Relaxed structures: In3Ga5N4As4

A uniaxial stress strained In3Ga5N4As4 along [1-100]. Positive strain is tensile. Indices refer to the conventional cell of the ordered crystal (P3m1). The atoms and the rest of the lattice relaxed, so that the only stress is the imposed one.

In3Ga5N4As4 (P3m1), -1.5% uniaxial strain along [1-100], relaxed in PBE (VASP):
{"group": "Cm", "cell": {"a": 6.402, "b": 3.772, "c": 25.224, "beta": 90.12}, "sites": [["As", "2a", 0.1701, 0.5, 0.5251], ["As", "2a", 0.1732, 0.5, 0.0585], ["As", "2a", 0.3287, 0, 0.6619], ["As", "2a", 0.3311, 0, 0.9005], ["Ga", "2a", 0.163, 0.5, 0.159], ["Ga", "2a", 0.1646, 0.5, 0.6229], ["Ga", "2a", 0.1677, 0.5, 0.8593], ["Ga", "2a", 0.3342, 0, 0.2532], ["Ga", "2a", 0.3362, 0, 0.7617], ["In", "2a", 0.1672, 0.5, 0.3592], ["In", "2a", 0.3325, 0, 0.471], ["In", "2a", 0.3354, 0, 0.0043], ["N", "2a", 0.1657, 0.5, 0.2716], ["N", "2a", 0.1673, 0.5, 0.7813], ["N", "2a", 0.3314, 0, 0.1757], ["N", "2a", 0.3318, 0, 0.385]]}

In3Ga5N4As4 (P3m1), -0.75% uniaxial strain along [1-100], relaxed in PBE (VASP):
{"group": "Cm", "cell": {"a": 6.451, "b": 3.762, "c": 25.174, "beta": 90.05}, "sites": [["As", "2a", 0.1685, 0.5, 0.525], ["As", "2a", 0.1698, 0.5, 0.0584], ["As", "2a", 0.3311, 0, 0.6618], ["As", "2a", 0.332, 0, 0.9005], ["Ga", "2a", 0.1649, 0.5, 0.1588], ["Ga", "2a", 0.1657, 0.5, 0.623], ["Ga", "2a", 0.1668, 0.5, 0.8596], ["Ga", "2a", 0.3341, 0, 0.2532], ["Ga", "2a", 0.3347, 0, 0.7618], ["In", "2a", 0.167, 0.5, 0.3592], ["In", "2a", 0.3331, 0, 0.471], ["In", "2a", 0.3343, 0, 0.0045], ["N", "2a", 0.1662, 0.5, 0.2715], ["N", "2a", 0.1666, 0.5, 0.7813], ["N", "2a", 0.3326, 0, 0.1756], ["N", "2a", 0.3327, 0, 0.3849]]}

In3Ga5N4As4 (P3m1), +0.75% uniaxial strain along [1-100], relaxed in PBE (VASP):
{"group": "Cm", "cell": {"a": 6.548, "b": 3.741, "c": 25.099, "beta": 90.04}, "sites": [["As", "2a", 0.165, 0.5, 0.6616], ["As", "2a", 0.1653, 0.5, 0.9004], ["As", "2a", 0.3348, 0, 0.5247], ["As", "2a", 0.3363, 0, 0.0583], ["Ga", "2a", 0.1677, 0.5, 0.2532], ["Ga", "2a", 0.1685, 0.5, 0.762], ["Ga", "2a", 0.3314, 0, 0.159], ["Ga", "2a", 0.3329, 0, 0.6231], ["Ga", "2a", 0.3332, 0, 0.8599], ["In", "2a", 0.166, 0.5, 0.471], ["In", "2a", 0.1676, 0.5, 0.0048], ["In", "2a", 0.3335, 0, 0.3592], ["N", "2a", 0.1659, 0.5, 0.3846], ["N", "2a", 0.1663, 0.5, 0.1756], ["N", "2a", 0.3325, 0, 0.2713], ["N", "2a", 0.3331, 0, 0.7814]]}

In3Ga5N4As4 (P3m1), +1.5% uniaxial strain along [1-100], relaxed in PBE (VASP):
{"group": "Cm", "cell": {"a": 6.597, "b": 3.727, "c": 25.078, "beta": 90.1}, "sites": [["As", "2a", 0.163, 0.5, 0.6615], ["As", "2a", 0.164, 0.5, 0.9004], ["As", "2a", 0.336, 0, 0.5245], ["As", "2a", 0.3395, 0, 0.0585], ["Ga", "2a", 0.1691, 0.5, 0.2534], ["Ga", "2a", 0.1712, 0.5, 0.7619], ["Ga", "2a", 0.329, 0, 0.1595], ["Ga", "2a", 0.3323, 0, 0.623], ["Ga", "2a", 0.3335, 0, 0.8599], ["In", "2a", 0.1651, 0.5, 0.471], ["In", "2a", 0.1685, 0.5, 0.0048], ["In", "2a", 0.3336, 0, 0.3592], ["N", "2a", 0.165, 0.5, 0.3844], ["N", "2a", 0.1661, 0.5, 0.1757], ["N", "2a", 0.3312, 0, 0.2711], ["N", "2a", 0.333, 0, 0.7813]]}

In3Ga5N4As4 (P3m1), +1.5% uniaxial strain along [1-100], other dimensions held, relaxed in PBE (VASP):
{"group": "Cm", "cell": {"a": 6.597, "b": 3.752, "c": 25.133, "beta": 90.0}, "sites": [["As", "2a", 0.1642, 0.5, 0.9004], ["As", "2a", 0.1647, 0.5, 0.6614], ["As", "2a", 0.3349, 0, 0.5244], ["As", "2a", 0.3372, 0, 0.0582], ["Ga", "2a", 0.1687, 0.5, 0.2532], ["Ga", "2a", 0.1696, 0.5, 0.762], ["Ga", "2a", 0.3308, 0, 0.1591], ["Ga", "2a", 0.3328, 0, 0.86], ["Ga", "2a", 0.3333, 0, 0.6231], ["In", "2a", 0.1654, 0.5, 0.471], ["In", "2a", 0.1678, 0.5, 0.0049], ["In", "2a", 0.3335, 0, 0.3592], ["N", "2a", 0.1655, 0.5, 0.3845], ["N", "2a", 0.1668, 0.5, 0.1757], ["N", "2a", 0.332, 0, 0.2713], ["N", "2a", 0.3327, 0, 0.7815]]}
